Relaxed structures: BeSe

In BeSe, a fraction x of the Se atoms was replaced by S. Every composition used one cell of 12 atoms with 6 of these sites, and the atoms and the lattice relaxed.

Be3Se2S (C2/m), relaxed in rev-vdW-DF2 (VASP):
{"group": "C2/m", "cell": {"a": 6.212, "b": 10.759, "c": 6.292, "beta": 90.69}, "sites": [["Be", "4i", 0.1564, 0, 0.3722], ["Be", "8j", 0.1696, 0.3378, 0.3745], ["S", "4i", 0.1695, 0, 0.7185], ["Se", "8j", 0.1694, 0.3332, 0.7459]]}

Be3Se2S (C2/m), relaxed in r2SCAN+D3(BJ) (VASP):
{"group": "C2/m", "cell": {"a": 6.195, "b": 10.73, "c": 6.295, "beta": 90.65}, "sites": [["Be", "4i", 0.1568, 0, 0.3721], ["Be", "8j", 0.1696, 0.3377, 0.3737], ["S", "4i", 0.1692, 0, 0.7167], ["Se", "8j", 0.1692, 0.3332, 0.743]]}

Be3Se2S (C2/m), relaxed in LDA (GPAW):
{"group": "C2/m", "cell": {"a": 6.124, "b": 10.605, "c": 6.181, "beta": 90.68}, "sites": [["Be", "4i", 0.1569, 0, 0.3727], ["Be", "8j", 0.1693, 0.3375, 0.3756], ["S", "4i", 0.1698, 0, 0.7203], ["Se", "8j", 0.1693, 0.3331, 0.7475]]}

Be3SeS2 (C2/m), relaxed in rev-vdW-DF2 (VASP):
{"group": "C2/m", "cell": {"a": 6.106, "b": 10.577, "c": 6.183, "beta": 91.21}, "sites": [["Be", "4i", 0.1727, 0, 0.3718], ["Be", "8j", 0.1596, 0.329, 0.3699], ["S", "8j", 0.1715, 0.3334, 0.7246], ["Se", "4i", 0.1718, 0, 0.7526]]}

Be3SeS2 (C2/m), relaxed in r2SCAN+D3(BJ) (VASP):
{"group": "C2/m", "cell": {"a": 6.091, "b": 10.55, "c": 6.182, "beta": 91.02}, "sites": [["Be", "4i", 0.1729, 0, 0.371], ["Be", "8j", 0.1602, 0.3292, 0.3699], ["S", "8j", 0.1707, 0.3334, 0.7229], ["Se", "4i", 0.171, 0, 0.7496]]}

Be3SeS2 (C2/m), relaxed in LDA (GPAW):
{"group": "C2/m", "cell": {"a": 6.026, "b": 10.435, "c": 6.077, "beta": 91.12}, "sites": [["Be", "4i", 0.1724, 0, 0.3732], ["Be", "8j", 0.16, 0.3293, 0.3708], ["S", "8j", 0.1713, 0.3335, 0.7266], ["Se", "4i", 0.1712, 0, 0.7541]]}

Be6SeS5 (P31m), relaxed in rev-vdW-DF2 (VASP):
{"group": "P31m", "cell": {"a": 6.055, "c": 6.102}, "sites": [["Be", "1a", 0, 0, 0.3665], ["Be", "2b", "1/3", "2/3", 0.3649], ["Be", "3c", 0, 0.6582, 0.6288], ["S", "2b", "1/3", "2/3", 0.7269], ["S", "3c", 0, 0.6668, 0.2694], ["Se", "1a", 0, 0, 0.7551]]}

Be6SeS5 (P31m), relaxed in r2SCAN+D3(BJ) (VASP):
{"group": "P31m", "cell": {"a": 6.041, "c": 6.102}, "sites": [["Be", "1a", 0, 0, 0.366], ["Be", "2b", "1/3", "2/3", 0.3652], ["Be", "3c", 0, 0.6584, 0.629], ["S", "2b", "1/3", "2/3", 0.7252], ["S", "3c", 0, 0.6667, 0.2713], ["Se", "1a", 0, 0, 0.7522]]}

Be6SeS5 (P31m), relaxed in LDA (GPAW):
{"group": "P31m", "cell": {"a": 5.978, "c": 5.997}, "sites": [["Be", "1a", 0, 0, 0.3681], ["Be", "2b", "1/3", "2/3", 0.366], ["Be", "3c", 0, 0.6586, 0.6278], ["S", "2b", "1/3", "2/3", 0.7289], ["S", "3c", 0, 0.667, 0.2674], ["Se", "1a", 0, 0, 0.7566]]}
